Computed properties of TiIn3O4F4 (P1)

TiIn3O4F4 was built from ScOF (P21/c) by replacing Sc by In, then replacing 25% of the In by Lu in an ordered pattern, then replacing Lu by Ti.

Our DFT code relaxed the cell in PBEsol, with our DFT code's soft PAW datasets, plane waves to 420 eV, Gaussian smearing of 0.1 eV. That geometry also served for the hybrid HSE06 (our DFT code). A copy was also relaxed with r2SCAN (our DFT code).

Computing times, on virtual CPUs of a shared AMD EPYC server
Method | k-points | One run
PBEsol (our DFT code) | 7×6×6 | 3.9 min on 1 CPU
OFR2 (VASP) | 7×6×6 | not given
r2SCAN (our DFT code) | 7×6×6 | 2 min on 2 CPUs
HSE06 (our DFT code) | 7×6×6 | 3.7 min on 12 CPUs
PBEsol+DMFT (w2dynamics) | 8×6×6 | not given
One run is the wall time to compute the 12-atom cell from scratch, at fixed geometry with those k-points, plus any analysis of its bands, orbitals and charges, which differs between methods. DMFT's k-points and times are for primitive cells, which can have fewer atoms, and one run covers its bands and all the iterations of its loop.

HSE06 tends to make a metal's bands too wide and its moments too large, so a GGA is often nearer to measurement. The density of states is a broadened average over interpolated bands, and can be 20% or more from the value at the Fermi level itself. The spins were started parallel, and another order may lie lower.

The crystal is triclinic (P1). Its primitive cell in POSCAR format:
TiIn3O4F4
1.0
5.1115 0.0027 0.2723
0.0015 5.3029 0.0239
-0.6082 0.0249 5.3643
O F Ti In
4 4 1 3
Direct
0.0358 0.265 0.9868
0.9776 0.7472 0.9744
0.9804 0.7462 0.4979
0.0527 0.2747 0.5109
0.4323 0.6337 0.2292
0.5216 0.3552 0.7916
0.5871 0.1282 0.3114
0.4272 0.8258 0.739
0.1797 0.5255 0.7554
0.8106 0.4858 0.2298
0.7973 0.0275 0.7212
0.1977 0.9852 0.2525

Property | PBEsol | HSE06 | r2SCAN
Formation energy (eV/atom) | −2.265 | n/a | −2.511
Spin moment per atom (μB) | 0.04 | 0.08 | 0.07
Volume per atom (Å³) | 12.19 | n/a | 12.13
Density of states within 0.4 eV of E_F (states/eV per atom) | 0.24 | 0.07 | 0.15
Highest phonon at Γ (cm⁻¹) | n/a | n/a | 632

It has no band gap in PBEsol, and the states at the Fermi level are mainly Ti d. It has none in HSE06 either. Dynamical mean-field theory (PBEsol+DMFT in w2dynamics; U = 4.6 eV and J = 0.57 eV on Ti d; a static U of 12 eV on F p and 8 eV on O p) describes the paramagnet at 600 K. Such results depend on U and J, and some true Mott insulators stay metals. The paramagnet is a bad metal, in which d electrons of Ti scatter too strongly to form quasiparticles, so it has no mass enhancement. It has unscreened d moments of up to 0.9 μB.

At 0 K, r2SCAN finds almost no stiffness against one strain. The machine-learned potential SevenNet-0 relaxes the crystal into a higher symmetry, or very nearly so.